Monoclinic Al4InGaN2As4 from first principles

This crystal was modelled from In5GaN2As4 (Cm; itself made from InAs by substitution) by replacing 80% of the In by Al in an ordered pattern.

How was it computed?
Structure relaxed by r2SCAN in the program VASP. Relaxed separately: PBEsol (VASP) and the machine-learned potential PET-OMAD-S.

Computing times, on virtual CPUs of a shared Intel Xeon server
Method | k-points | One run
r2SCAN (VASP) | 8×5×8 | 4.1 min on 6 CPUs
PBEsol (VASP) | 8×5×8 | 3.3 min on 4 CPUs
PET-OMAD-S | n/a | under 1 s on 1 CPU
One run is the wall time to compute the 12-atom cell from scratch, at fixed geometry with those k-points, plus any analysis of its bands, orbitals and charges, which differs between methods.

The density of states is a broadened average over interpolated bands, and can be 20% or more from the value at the Fermi level itself.

What does the calculation predict?
Formation energy (eV/atom): r2SCAN gives −0.402, PBEsol gives −0.271, PET-OMAD-S gives −0.278
Volume per atom (Å³): r2SCAN gives 19.11, PBEsol gives 18.99, PET-OMAD-S gives 19.02
Bulk modulus (GPa): PET-OMAD-S gives 78
Density of states within 0.4 eV of E_F (states/eV per atom): r2SCAN gives 0.10, PBEsol gives 0.15

It has no band gap in r2SCAN.

What is known of its stability?
At 0 K, PET-OMAD-S finds no imaginary vibration in a supercell of 48 atoms.

Where are the atoms?
data_Al4InGaN2As4
_symmetry_space_group_name_H-M 'Cm'
_symmetry_Int_Tables_number 8
_cell_length_a 19.68
_cell_length_b 3.74
_cell_length_c 6.594
_cell_angle_alpha 90
_cell_angle_beta 109.07
_cell_angle_gamma 90
loop_
_atom_site_label
_atom_site_fract_x
_atom_site_fract_y
_atom_site_fract_z
N1 0.6697 0 0.0073
N2 0.324 0 0.9839
Ga1 0.2133 0 0.9051
As1 0.9961 0 0.9896
As2 0.5105 0 0.523
As3 0.1711 0 0.5022
As4 0.8244 0 0.5085
Al1 0.5639 0 0.9066
Al2 0.8563 0 0.8997
Al3 0.045 0 0.3679
Al4 0.7005 0 0.3135
In1 0.3752 0 0.3427